Relaxed structures: KLi3GeO4

Biaxial strain was applied to KLi3GeO4 in the (001) plane. Positive strain is tensile. The atoms and the rest of the lattice relaxed, so that the only stress is the imposed one.

KLi3GeO4 (P-1), relaxed in PBEsol (VASP):
{"group": "P-1", "cell": {"a": 5.481, "b": 5.983, "c": 6.714, "alpha": 74.48, "beta": 71.68, "gamma": 86.55}, "sites": [["Ge", "2i", 0.4624, 0.2057, 0.7073], ["K", "2i", 0.0305, 0.4948, 0.2578], ["Li", "2i", 0.1456, 0.0477, 0.0888], ["Li", "2i", 0.1613, 0.0532, 0.5575], ["Li", "2i", 0.4589, 0.6806, 0.8255], ["O", "2i", 0.211, 0.8762, 0.352], ["O", "2i", 0.2434, 0.9483, 0.8271], ["O", "2i", 0.3595, 0.3397, 0.9273], ["O", "2i", 0.3624, 0.3234, 0.4756]]}

KLi3GeO4 (P-1), -0.5% biaxial strain in the (001) plane, relaxed in PBEsol (VASP):
{"group": "P-1", "cell": {"a": 5.453, "b": 5.953, "c": 6.734, "alpha": 74.41, "beta": 71.73, "gamma": 86.55}, "sites": [["Ge", "2i", 0.4626, 0.2066, 0.7069], ["K", "2i", 0.0305, 0.4935, 0.2578], ["Li", "2i", 0.146, 0.0475, 0.0882], ["Li", "2i", 0.1609, 0.0524, 0.5581], ["Li", "2i", 0.4591, 0.6808, 0.8255], ["O", "2i", 0.2101, 0.877, 0.3517], ["O", "2i", 0.2425, 0.9481, 0.8271], ["O", "2i", 0.3601, 0.3402, 0.9266], ["O", "2i", 0.3628, 0.324, 0.4752]]}

KLi3GeO4 (P-1), -1% biaxial strain in the (001) plane, relaxed in PBEsol (VASP):
{"group": "P-1", "cell": {"a": 5.426, "b": 5.923, "c": 6.755, "alpha": 74.34, "beta": 71.78, "gamma": 86.55}, "sites": [["Ge", "2i", 0.4628, 0.2076, 0.7065], ["K", "2i", 0.0304, 0.4923, 0.2578], ["Li", "2i", 0.1465, 0.0473, 0.0876], ["Li", "2i", 0.1608, 0.0515, 0.5587], ["Li", "2i", 0.4595, 0.6811, 0.8256], ["O", "2i", 0.2093, 0.8778, 0.3515], ["O", "2i", 0.2417, 0.9478, 0.8272], ["O", "2i", 0.3608, 0.3408, 0.926], ["O", "2i", 0.3632, 0.3247, 0.4749]]}

KLi3GeO4 (P-1), -1.5% biaxial strain in the (001) plane, relaxed in PBEsol (VASP):
{"group": "P-1", "cell": {"a": 5.398, "b": 5.894, "c": 6.776, "alpha": 74.24, "beta": 71.83, "gamma": 86.55}, "sites": [["Ge", "2i", 0.463, 0.2089, 0.7061], ["K", "2i", 0.0304, 0.491, 0.2577], ["Li", "2i", 0.1471, 0.047, 0.0871], ["Li", "2i", 0.1607, 0.0507, 0.5593], ["Li", "2i", 0.46, 0.6816, 0.8257], ["O", "2i", 0.2085, 0.8787, 0.3512], ["O", "2i", 0.2409, 0.9477, 0.8271], ["O", "2i", 0.3615, 0.3413, 0.9255], ["O", "2i", 0.3636, 0.3256, 0.4744]]}

KLi3GeO4 (P-1), -1.5% biaxial strain in the (001) plane, other dimensions held, relaxed in PBEsol (VASP):
{"group": "P-1", "cell": {"a": 5.398, "b": 5.893, "c": 6.697, "alpha": 74.68, "beta": 71.92, "gamma": 86.55}, "sites": [["Ge", "2i", 0.4634, 0.2089, 0.7062], ["K", "2i", 0.0276, 0.4893, 0.2585], ["Li", "2i", 0.1456, 0.0474, 0.088], ["Li", "2i", 0.1608, 0.0528, 0.5578], ["Li", "2i", 0.4604, 0.6811, 0.8283], ["O", "2i", 0.2076, 0.8762, 0.3516], ["O", "2i", 0.2424, 0.9482, 0.8261], ["O", "2i", 0.3594, 0.3413, 0.9285], ["O", "2i", 0.3634, 0.3262, 0.4731]]}
